Relaxed structures: Ti3Mo2Si3C8

The amount of Al in Ti3Mo2Si3C8 was varied, by putting it in place of one Si atom (site 1 of 3) in cells of 64 and 32 atoms. In each cell the atoms and the lattice relaxed.

Ti3Mo2Si3C8 (P3m1), relaxed in PBEsol:
{"group": "P3m1", "cell": {"a": 3.16, "c": 21.9}, "sites": [["C", "1a", 0, 0, 0.2202], ["C", "1a", 0, 0, 0.4667], ["C", "1a", 0, 0, 0.8453], ["C", "1b", "1/3", "2/3", 0.0894], ["C", "1b", "1/3", "2/3", 0.5981], ["C", "1c", "2/3", "1/3", 0.3528], ["C", "1c", "2/3", "1/3", 0.7115], ["C", "1c", "2/3", "1/3", 0.9595], ["Mo", "1a", 0, 0, 0.751], ["Mo", "1c", "2/3", "1/3", 0.2573], ["Si", "1a", 0, 0, 0.3805], ["Si", "1c", "2/3", "1/3", 0.6223], ["Si", "1c", "2/3", "1/3", 0.8743], ["Ti", "1a", 0, 0, 0.124], ["Ti", "1b", "1/3", "2/3", 0.5023], ["Ti", "1b", "1/3", "2/3", 0.9969]]}

Ti3Mo2Si3C8 (P3m1), relaxed in HSE06:
{"group": "P3m1", "cell": {"a": 3.164, "c": 21.881}, "sites": [["C", "1a", 0, 0, 0.2207], ["C", "1a", 0, 0, 0.467], ["C", "1a", 0, 0, 0.8452], ["C", "1b", "1/3", "2/3", 0.0893], ["C", "1b", "1/3", "2/3", 0.5981], ["C", "1c", "2/3", "1/3", 0.3531], ["C", "1c", "2/3", "1/3", 0.7119], ["C", "1c", "2/3", "1/3", 0.9594], ["Mo", "1a", 0, 0, 0.7506], ["Mo", "1c", "2/3", "1/3", 0.2573], ["Si", "1a", 0, 0, 0.3806], ["Si", "1c", "2/3", "1/3", 0.6228], ["Si", "1c", "2/3", "1/3", 0.8739], ["Ti", "1a", 0, 0, 0.1239], ["Ti", "1b", "1/3", "2/3", 0.5021], ["Ti", "1b", "1/3", "2/3", 0.9961]]}

Al substituting for Si (site 1 of 3) in Ti3Mo2Si3C8 (P3m1), 8.33% Al, relaxed in r2SCAN:
{"group": "P3m1", "cell": {"a": 6.379, "c": 21.898}, "sites": [["Al", "1a", 0, 0, 0.872], ["C", "1a", 0, 0, 0.3537], ["C", "1a", 0, 0, 0.7142], ["C", "1a", 0, 0, 0.9631], ["C", "1b", "1/3", "2/3", 0.0887], ["C", "1b", "1/3", "2/3", 0.5985], ["C", "1c", "2/3", "1/3", 0.2215], ["C", "1c", "2/3", "1/3", 0.4674], ["C", "1c", "2/3", "1/3", 0.8453], ["C", "3d", 0, 0.5, 0.3537], ["C", "3d", 0.0005, 0.5003, 0.9585], ["C", "3d", 0.1665, 0.3329, 0.2205], ["C", "3d", 0.1666, 0.3331, 0.4673], ["C", "3d", 0.1745, 0.349, 0.8424], ["C", "3d", 0.332, 0.166, 0.5987], ["C", "3d", 0.3343, 0.1671, 0.0897], ["C", "3d", 0.5029, 0.0059, 0.7112], ["Mo", "1a", 0, 0, 0.2573], ["Mo", "1c", "2/3", "1/3", 0.7511], ["Mo", "3d", 0.0009, 0.5005, 0.2572], ["Mo", "3d", 0.1706, 0.3411, 0.7508], ["Si", "1a", 0, 0, 0.6245], ["Si", "1c", "2/3", "1/3", 0.3811], ["Si", "3d", 0.0015, 0.5007, 0.8736], ["Si", "3d", 0.1666, 0.3333, 0.381], ["Si", "3d", 0.5003, 0.0007, 0.6227], ["Ti", "1b", "1/3", "2/3", 0.5023], ["Ti", "1b", "1/3", "2/3", 0.9951], ["Ti", "1c", "2/3", "1/3", 0.1242], ["Ti", "3d", 0.1669, 0.3339, 0.1234], ["Ti", "3d", 0.3331, 0.1665, 0.5024], ["Ti", "3d", 0.3335, 0.1668, 0.9961]]}

Al substituting for Si (site 1 of 3) in Ti3Mo2Si3C8 (P3m1), 8.33% Al, relaxed in PBEsol:
{"group": "P3m1", "cell": {"a": 6.344, "c": 21.838}, "sites": [["Al", "1a", 0, 0, 0.8722], ["C", "1a", 0, 0, 0.3529], ["C", "1a", 0, 0, 0.7144], ["C", "1a", 0, 0, 0.9635], ["C", "1b", "1/3", "2/3", 0.089], ["C", "1b", "1/3", "2/3", 0.5982], ["C", "1c", "2/3", "1/3", 0.2212], ["C", "1c", "2/3", "1/3", 0.4672], ["C", "1c", "2/3", "1/3", 0.8452], ["C", "3d", 0, 0.5, 0.353], ["C", "3d", 0.0005, 0.5002, 0.959], ["C", "3d", 0.1665, 0.333, 0.2203], ["C", "3d", 0.1665, 0.3331, 0.4671], ["C", "3d", 0.1748, 0.3496, 0.8423], ["C", "3d", 0.3318, 0.1659, 0.5985], ["C", "3d", 0.3341, 0.167, 0.09], ["C", "3d", 0.503, 0.006, 0.7112], ["Mo", "1a", 0, 0, 0.2573], ["Mo", "1c", "2/3", "1/3", 0.7514], ["Mo", "3d", 0.0009, 0.5004, 0.2572], ["Mo", "3d", 0.1705, 0.341, 0.751], ["Si", "1a", 0, 0, 0.6241], ["Si", "1c", "2/3", "1/3", 0.3807], ["Si", "3d", 0.0008, 0.5004, 0.8739], ["Si", "3d", 0.1666, 0.3333, 0.3806], ["Si", "3d", 0.5003, 0.0006, 0.6222], ["Ti", "1b", "1/3", "2/3", 0.5023], ["Ti", "1b", "1/3", "2/3", 0.9959], ["Ti", "1c", "2/3", "1/3", 0.1244], ["Ti", "3d", 0.1669, 0.3338, 0.1237], ["Ti", "3d", 0.3331, 0.1665, 0.5024], ["Ti", "3d", 0.3338, 0.1669, 0.9969]]}

Al substituting for Si (site 1 of 3) in Ti3Mo2Si3C8 (P3m1), 8.33% Al, relaxed in HSE06:
{"group": "P3m1", "cell": {"a": 6.352, "c": 21.818}, "sites": [["Al", "1a", 0, 0, 0.8716], ["C", "1a", 0, 0, 0.3535], ["C", "1a", 0, 0, 0.7151], ["C", "1a", 0, 0, 0.9632], ["C", "1b", "1/3", "2/3", 0.0885], ["C", "1b", "1/3", "2/3", 0.5983], ["C", "1c", "2/3", "1/3", 0.2232], ["C", "1c", "2/3", "1/3", 0.4674], ["C", "1c", "2/3", "1/3", 0.8452], ["C", "3d", 0.0002, 0.5001, 0.3533], ["C", "3d", 0.0003, 0.5002, 0.9588], ["C", "3d", 0.1658, 0.3315, 0.2203], ["C", "3d", 0.1665, 0.3331, 0.4675], ["C", "3d", 0.1748, 0.3497, 0.8419], ["C", "3d", 0.3315, 0.1658, 0.5985], ["C", "3d", 0.3354, 0.1677, 0.09], ["C", "3d", 0.5041, 0.0081, 0.7114], ["Mo", "1a", 0, 0, 0.2578], ["Mo", "1c", "2/3", "1/3", 0.7513], ["Mo", "3d", 0.0027, 0.5014, 0.2572], ["Mo", "3d", 0.1718, 0.3435, 0.7507], ["Si", "1a", 0, 0, 0.6249], ["Si", "1c", "2/3", "1/3", 0.3808], ["Si", "3d", 0.0008, 0.5004, 0.8735], ["Si", "3d", 0.1667, 0.3333, 0.3808], ["Si", "3d", 0.5005, 0.001, 0.6227], ["Ti", "1b", "1/3", "2/3", 0.5023], ["Ti", "1b", "1/3", "2/3", 0.9949], ["Ti", "1c", "2/3", "1/3", 0.1251], ["Ti", "3d", 0.1672, 0.3345, 0.1233], ["Ti", "3d", 0.3331, 0.1665, 0.5024], ["Ti", "3d", 0.3333, 0.1666, 0.9961]]}

Al substituting for Si (site 1 of 3) in Ti3Mo2Si3C8 (P3m1), 16.7% Al, relaxed in r2SCAN:
32
Lattice="3.1979 0 0 -1.5989 2.7695 0 0 0 43.7835" pbc="T T T"
C 0 1.846 1.964
Ti 0 0 2.71
C 0 0 4.833
Mo 1.599 0.923 5.629
C 1.599 0.923 7.742
Si 0 0 8.338
C 0 0 10.231
Ti 0 1.846 10.99
C 0 1.846 13.096
Si 1.599 0.923 13.637
C 1.599 0.923 15.566
Mo 0 0 16.415
C 0 0 18.29
Al 1.599 0.923 19.075
C 1.599 0.923 21.042
Ti 0 1.846 21.8
C 0 1.846 23.874
Ti 0 0 24.608
C 0 0 26.747
Mo 1.599 0.923 27.536
C 1.599 0.923 29.643
Si 0 0 30.245
C 0 0 32.131
Ti 0 1.846 32.896
C 0 1.846 35.002
Si 1.599 0.923 35.536
C 1.599 0.923 37.485
Mo 0 0 38.332
C 0 0 40.411
Si 1.599 0.923 41.041
C 1.599 0.923 42.907
Ti 0 1.846 43.707

Al substituting for Si (site 1 of 3) in Ti3Mo2Si3C8 (P3m1), 16.7% Al, relaxed in PBEsol:
32
Lattice="3.1799 0 0 -1.59 2.7539 0 0 0 43.6702" pbc="T T T"
C 0 1.836 1.961
Ti 0 0 2.705
C 0 0 4.811
Mo 1.59 0.918 5.611
C 1.59 0.918 7.703
Si 0 0 8.303
C 0 0 10.195
Ti 0 1.836 10.957
C 0 1.836 13.052
Si 1.59 0.918 13.586
C 1.59 0.918 15.52
Mo 0 0 16.369
C 0 0 18.243
Al 1.59 0.918 19.044
C 1.59 0.918 21.008
Ti 0 1.836 21.77
C 0 1.836 23.823
Ti 0 0 24.555
C 0 0 26.677
Mo 1.59 0.918 27.468
C 1.59 0.918 29.555
Si 0 0 30.162
C 0 0 32.047
Ti 0 1.836 32.814
C 0 1.836 34.909
Si 1.59 0.918 35.437
C 1.59 0.918 37.39
Mo 0 0 38.241
C 0 0 40.301
Si 1.59 0.918 40.936
C 1.59 0.918 42.801
Ti 0 1.836 43.607

Al substituting for Si (site 1 of 3) in Ti3Mo2Si3C8 (P3m1), 16.7% Al, relaxed in HSE06:
32
Lattice="3.1849 0 0 -1.5924 2.7582 0 0 0 43.6191" pbc="T T T"
C 0 1.839 1.961
Ti 0 0 2.704
C 0 0 4.822
Mo 1.592 0.919 5.61
C 1.592 0.919 7.708
Si 0 0 8.301
C 0 0 10.196
Ti 0 1.839 10.948
C 0 1.839 13.04
Si 1.592 0.919 13.588
C 1.592 0.919 15.514
Mo 0 0 16.352
C 0 0 18.207
Al 1.592 0.919 19.004
C 1.592 0.919 20.968
Ti 0 1.839 21.716
C 0 1.839 23.787
Ti 0 0 24.519
C 0 0 26.653
Mo 1.592 0.919 27.433
C 1.592 0.919 29.525
Si 0 0 30.125
C 0 0 32.012
Ti 0 1.839 32.77
C 0 1.839 34.866
Si 1.592 0.919 35.404
C 1.592 0.919 37.354
Mo 0 0 38.188
C 0 0 40.254
Si 1.592 0.919 40.883
C 1.592 0.919 42.752
Ti 0 1.839 43.544
